Relaxed structures: GaAl3O6

One point defect at a time was put into GaAl3O6: O vacancy (site 2 of 2); Ga vacancy. The perfect cell has 40 atoms. Its lattice was held, and the atoms relaxed.

A neutral O vacancy (site 2 of 2) in GaAl3O6 (R3), 40-atom cell, relaxed in PBE (VASP):
39
Lattice="0 5.6259 4.4149 -4.8722 -2.813 4.4149 4.8722 -2.813 4.4149" pbc="T T T"
Al -0.001 -0.026 1.949
O 0.752 -1.271 3.292
O -1.464 -0.051 3.347
O 0.657 1.297 3.351
Al -2.444 -1.389 4.234
Al 2.41 -1.424 4.184
Al 0.035 2.859 4.185
Al 0.011 -0.032 4.643
O 1.547 2.802 5.441
O -0.75 4.171 5.438
O -3.212 -2.701 5.511
O 1.665 -2.712 5.48
O -0.918 -1.41 5.503
O 3.952 -1.431 5.492
O -3.178 -0.074 5.498
O 1.69 -0.083 5.477
Al 2.433 1.419 6.346
Al 0.01 -2.805 6.362
Al -2.425 1.419 6.374
Ga -0.093 2.687 6.831
Ga -2.435 -1.404 6.978
Ga 2.445 -1.401 6.951
O 0.785 -4.035 7.743
O -1.465 -2.885 7.736
O 0.677 -1.522 7.732
O -1.633 0.19 7.724
O 3.244 0.16 7.748
O 1 1.321 7.727
O -3.886 1.357 7.718
O 3.104 2.703 7.709
O -1.796 2.723 7.784
Al 0.014 -0.005 8.62
Al -0.01 -2.819 9.086
Al -2.417 1.434 9.091
Al 2.433 1.407 9.065
O -0.773 -1.305 9.894
O 1.532 -0.017 9.899
O -0.725 1.328 9.901
Ga 0.002 0.015 11.372
